Crystal record: Tb11Ni4In9 (Cmmm)

The starting structure is Materials Project mp-1191293.

VASP relaxed the atoms and the lattice in PBE, with PBE PAW potentials (Ni_pv, In_d, Tb_3), a 520 eV cutoff, Gaussian smearing of 0.1 eV and 2×2×7 k-points along the computed cell's own vectors. The spins are collinear and spin–orbit coupling is left out, so no moment has an orbital part. An atom's moment is the part within a sphere round it, so the atoms' moments needn't add up to the cell's.

Computing times, on virtual CPUs of a shared server
Method | k-points | Work | Runs | Total CPU time
PBE (VASP) | 2×2×7 | 1 cell of 24 atoms, relaxed | 5 | 7.6 h
A total includes any relaxation, mostly from another method's geometry, and further runs for band edges, spin states, other properties or references, whose cells and meshes can differ.

The 4f electrons of Tb are frozen in the core, as in Tb³⁺, so no computed moment includes theirs. By Hund's rules the free ion has 9 μB, from spin and orbit together, and a crystal's field can lower that. The PBE formation energy is against the pure elements, each relaxed by the same method, and has no fitted corrections. In a test on known compounds, such values lay typically 0.05 eV per atom from measured enthalpies, and over 0.18 in one case of ten. It doesn't show whether the crystal is stable against other compounds.

Net spin moment of the 24-atom cell, without the 4f electrons of Tb: PBE gives 0.00 μB
Formation energy: PBE gives −0.532 eV/atom
Volume: PBE gives 24.04 Å³ per atom

In PBE the state given has no atom with a moment of 0.1 μB or more, and no gap or one of under 0.1 eV. Its spins started with sizes of 1.5 μB on Ni. The crystal was first relaxed from a start with parallel spins, and two other patterns of signs were then tried at that geometry. Both ended with much the same moments as the first. An order that wasn't tried may lie lower. The relaxation kept the symmetry of the atoms and their starting spins. Any distortions of under 0.02 Å were then averaged out.

The crystal is orthorhombic (Cmmm). Its 24-atom cell in fractional coordinates:
a, b, c = 13.083, 13.083, 3.652 Å; α, β, γ = 90°, 90°, 112.62°
Ni 0.4496 0.2481 0.5
Ni 0.5504 0.7519 0.5
Ni 0.2481 0.4496 0.5
Ni 0.7519 0.5504 0.5
In 0.3677 0.842 0.5
In 0.6323 0.158 0.5
In 0.842 0.3677 0.5
In 0.158 0.6323 0.5
In 0.2194 0.0772 0.5
In 0.7806 0.9228 0.5
In 0.0772 0.2194 0.5
In 0.9228 0.7806 0.5
In 0.5 0.5 0.5
Tb 0.4172 0.0807 0
Tb 0.5828 0.9193 0
Tb 0.0807 0.4172 0
Tb 0.9193 0.5828 0
Tb 0.1603 0.8397 0
Tb 0.8397 0.1603 0
Tb 0.3743 0.6257 0
Tb 0.6257 0.3743 0
Tb 0.3123 0.3123 0
Tb 0.6877 0.6877 0
Tb 0 0 0

Spin moments in μB, without the 4f electrons of Tb, in the same order of atoms:
PBE: 0.00 0.00 0.00 0.00 0.00 0.00 0.00 0.00 0.00 0.00 0.00 0.00 0.00 0.00 0.00 0.00 0.00 0.00 0.00 0.00 0.00 0.00 0.00 0.00